Relaxed structures: Ti4CrN4

Biaxial strain was applied to Ti4CrN4 in the (001) plane. Positive strain is tensile. Indices refer to the conventional cell of the ordered crystal (I4/m). The atoms and the rest of the lattice relaxed, so that the only stress is the imposed one.

Ti4CrN4 (I4/m), spin-polarized, relaxed in HISS (doubtful):
{"group": "I4/m", "cell": {"a": 6.648, "c": 4.166}, "sites": [["Cr", "2a", 0, 0, 0], ["N", "8h", 0.1, 0.7015, 0], ["Ti", "8h", 0.1138, 0.6852, 0.5]]}

Ti4CrN4 (I4/m), +1.2% biaxial strain in the (001) plane, spin-polarized, relaxed in r2SCAN:
{"group": "I4/m", "cell": {"a": 6.67, "c": 4.21}, "sites": [["Cr", "2a", 0, 0, 0], ["N", "8h", 0.1001, 0.703, 0], ["Ti", "8h", 0.1126, 0.688, 0.5]]}

Ti4CrN4 (I4/m), +1.2% biaxial strain in the (001) plane, spin-polarized, relaxed in PBEsol:
{"group": "I4/m", "cell": {"a": 6.568, "c": 4.176}, "sites": [["Cr", "2a", 0, 0, 0], ["N", "8h", 0.0989, 0.7046, 0], ["Ti", "8h", 0.1073, 0.6928, 0.5]]}

Ti4CrN4 (I4/m), +1.2% biaxial strain in the (001) plane, spin-polarized, relaxed in HISS (doubtful):
{"group": "I4/m", "cell": {"a": 6.727, "c": 4.141}, "sites": [["Cr", "2a", 0, 0, 0], ["N", "8h", 0.0996, 0.7022, 0], ["Ti", "8h", 0.1157, 0.6837, 0.5]]}

Ti4CrN4 (I4/m), +1.2% biaxial strain in the (001) plane, spin-polarized, relaxed in HSE06 (doubtful):
{"group": "I4/m", "cell": {"a": 6.723, "c": 4.159}, "sites": [["Cr", "2a", 0, 0, 0], ["N", "8h", 0.0999, 0.7029, 0], ["Ti", "8h", 0.1152, 0.6841, 0.5]]}

Ti4CrN4 (I4/m), +2.4% biaxial strain in the (001) plane, spin-polarized, relaxed in r2SCAN:
{"group": "I4/m", "cell": {"a": 6.749, "c": 4.184}, "sites": [["Cr", "2a", 0, 0, 0], ["N", "8h", 0.1003, 0.7035, 0], ["Ti", "8h", 0.1154, 0.6854, 0.5]]}

Ti4CrN4 (I4/m), +2.4% biaxial strain in the (001) plane, spin-polarized, relaxed in PBEsol:
{"group": "I4/m", "cell": {"a": 6.646, "c": 4.162}, "sites": [["Cr", "2a", 0, 0, 0], ["N", "8h", 0.0992, 0.7049, 0], ["Ti", "8h", 0.1105, 0.6906, 0.5]]}

Ti4CrN4 (I4/m), +2.4% biaxial strain in the (001) plane, spin-polarized, relaxed in HISS (doubtful):
{"group": "I4/m", "cell": {"a": 6.806, "c": 4.117}, "sites": [["Cr", "2a", 0, 0, 0], ["N", "8h", 0.0992, 0.7032, 0], ["Ti", "8h", 0.1176, 0.6824, 0.5]]}

Ti4CrN4 (I4/m), +2.4% biaxial strain in the (001) plane, spin-polarized, relaxed in HSE06:
{"group": "I4/m", "cell": {"a": 6.803, "c": 4.136}, "sites": [["Cr", "2a", 0, 0, 0], ["N", "8h", 0.0995, 0.7039, 0], ["Ti", "8h", 0.1172, 0.6826, 0.5]]}

Ti4CrN4 (I4/m), +3.6% biaxial strain in the (001) plane, spin-polarized, relaxed in r2SCAN:
{"group": "I4/m", "cell": {"a": 6.829, "c": 4.162}, "sites": [["Cr", "2a", 0, 0, 0], ["N", "8h", 0.1004, 0.704, 0], ["Ti", "8h", 0.1188, 0.6826, 0.5]]}

Ti4CrN4 (I4/m), +3.6% biaxial strain in the (001) plane, spin-polarized, relaxed in PBEsol:
{"group": "I4/m", "cell": {"a": 6.724, "c": 4.145}, "sites": [["Cr", "2a", 0, 0, 0], ["N", "8h", 0.0997, 0.7052, 0], ["Ti", "8h", 0.115, 0.6869, 0.5]]}

Ti4CrN4 (I4/m), +3.6% biaxial strain in the (001) plane, spin-polarized, relaxed in HISS:
{"group": "I4/m", "cell": {"a": 6.886, "c": 4.094}, "sites": [["Cr", "2a", 0, 0, 0], ["N", "8h", 0.0986, 0.7045, 0], ["Ti", "8h", 0.1196, 0.6811, 0.5]]}

Ti4CrN4 (I4/m), +3.6% biaxial strain in the (001) plane, spin-polarized, relaxed in HSE06:
{"group": "I4/m", "cell": {"a": 6.883, "c": 4.113}, "sites": [["Cr", "2a", 0, 0, 0], ["N", "8h", 0.0991, 0.7053, 0], ["Ti", "8h", 0.1194, 0.6811, 0.5]]}

Ti4CrN4 (I4/m), +3.6% biaxial strain in the (001) plane, other dimensions held, spin-polarized, relaxed in r2SCAN:
{"group": "I4/m", "cell": {"a": 6.829, "c": 4.239}, "sites": [["Cr", "2a", 0, 0, 0], ["N", "8h", 0.1009, 0.7033, 0], ["Ti", "8h", 0.1191, 0.682, 0.5]]}

Ti4CrN4 (I4/m), +3.6% biaxial strain in the (001) plane, other dimensions held, spin-polarized, relaxed in PBEsol:
{"group": "I4/m", "cell": {"a": 6.724, "c": 4.192}, "sites": [["Cr", "2a", 0, 0, 0], ["N", "8h", 0.0999, 0.705, 0], ["Ti", "8h", 0.1153, 0.6866, 0.5]]}

Ti4CrN4 (I4/m), +3.6% biaxial strain in the (001) plane, other dimensions held, spin-polarized, relaxed in HISS:
{"group": "I4/m", "cell": {"a": 6.886, "c": 4.166}, "sites": [["Cr", "2a", 0, 0, 0], ["N", "8h", 0.0992, 0.7035, 0], ["Ti", "8h", 0.1201, 0.6804, 0.5]]}

Ti4CrN4 (I4/m), +3.6% biaxial strain in the (001) plane, other dimensions held, spin-polarized, relaxed in HSE06:
{"group": "I4/m", "cell": {"a": 6.883, "c": 4.181}, "sites": [["Cr", "2a", 0, 0, 0], ["N", "8h", 0.0996, 0.7044, 0], ["Ti", "8h", 0.1197, 0.6805, 0.5]]}
